Relaxed structures: Hf3GeO8

In Hf3GeO8, a fraction x of the Hf atoms was replaced by Si. Every composition used one cell of 12 atoms with 3 of these sites, and the atoms and the lattice relaxed.

Hf3GeO8 (C2/m), relaxed in PBE (GPAW):
{"group": "C2/m", "cell": {"a": 9.511, "b": 6.351, "c": 4.803, "beta": 90.17}, "sites": [["Ge", "2a", 0, 0, 0], ["Hf", "2b", 0, 0.5, 0], ["Hf", "4f", 0.25, 0.25, 0.5], ["O", "4i", 0.1456, 0.5, 0.3205], ["O", "4i", 0.1502, 0, 0.285], ["O", "8j", 0.0952, 0.2319, 0.8134]]}

Si3GeO8 (C2/m), relaxed in PBE (GPAW):
{"group": "C2/m", "cell": {"a": 8.601, "b": 5.518, "c": 4.312, "beta": 90.44}, "sites": [["Ge", "2a", 0, 0, 0], ["O", "4i", 0.1541, 0, 0.6779], ["O", "4i", 0.156, 0.5, 0.6981], ["O", "8j", 0.099, 0.262, 0.1973], ["Si", "2b", 0, 0.5, 0], ["Si", "4f", 0.25, 0.25, 0.5]]}
